Computed properties of Ba2Co3Sb2O2 (I4/mmm)

Ba2Co3Sb2O2 was modelled from Ba2Mn3Sb2O2 (I4/mmm) by replacing Mn by Co.

How was it computed?
We optimised the atoms and lattice with plane-wave PBEsol in VASP, keeping the symmetry. We then ran the hybrid HSE06 (VASP) and rMS-RPBEl (VASP) on the result. For comparison we relaxed it with the machine-learned potential PET-OMat-S.

Computing times, on virtual CPUs of a shared Intel Xeon server
Method | k-points | One run
PBEsol (VASP) | 7×7×7 | not given
rMS-RPBEl (VASP) | 7×7×7 | not given
HSE06 (VASP) | 4×4×4 | not given
PET-OMat-S | n/a | under 1 s on 1 CPU
PBEsol+DMFT (w2dynamics) | 10×10×10 | 16 min on 8 CPUs
One run is the wall time to compute the 9-atom cell from scratch, at fixed geometry with those k-points, plus any analysis of its bands, orbitals and charges, which differs between methods. DMFT's k-points and times are for primitive cells, which can have fewer atoms, and one run covers its bands and all the iterations of its loop.

In a related crystal, the spin moment per atom still moved on a denser k-mesh. rMS-RPBEl is a regularised meta-GGA “made simple”, meant for molecules on metals. The density of states is a broadened average over interpolated bands, and can be 20% or more from the value at the Fermi level itself. The spins were started parallel, and another order may lie lower.

Where are the atoms?
The crystal is tetragonal (I4/mmm). Its primitive cell in extended XYZ format, in Å:
9
Lattice="0 -3.939 0 -3.939 0 0 1.9695 -1.9695 -10.9028" pbc="T T T"
O 0 -1.97 0
O -1.97 0 0
Co 0 0 0
Co -1.97 -3.939 -5.451
Co 0 -1.97 -5.451
Sb -1.97 -1.97 -6.919
Sb 0 -3.939 -3.983
Ba -1.97 -1.97 -1.786
Ba 0 -3.939 -9.117

What does the calculation predict?
Property | Method and value
Formation energy (eV/atom) | PBEsol gives −1.052
Spin moment per atom (μB) | PBEsol gives 0.20, HSE06 gives 0.26, rMS-RPBEl gives 0.21
Volume per atom (Å³) | PBEsol gives 18.80, PET-OMat-S gives 20.17
Bulk modulus (GPa) | PET-OMat-S gives 67
Density of states at E_F (states/eV per atom) | PBEsol gives 0.72, rMS-RPBEl gives 0.48

It has no band gap in PBEsol, and the states at the Fermi level are mainly Co d. Dynamical mean-field theory (PBEsol+DMFT in w2dynamics; U = 8.1 eV and J = 0.88 eV on Co d; a static U of 8 eV on O p and 2 eV on Sb p) describes the paramagnet at 600 K. Such results depend on U and J, and some true Mott insulators stay metals. The paramagnet is a bad metal, in which d electrons of Co scatter too strongly to form quasiparticles, so it has no mass enhancement. It has unscreened d moments of up to 2.0 μB.

What is known of its stability?
At 0 K, PET-OMat-S finds it unstable, with imaginary vibration in a supercell of 36 atoms (down to 91i cm⁻¹).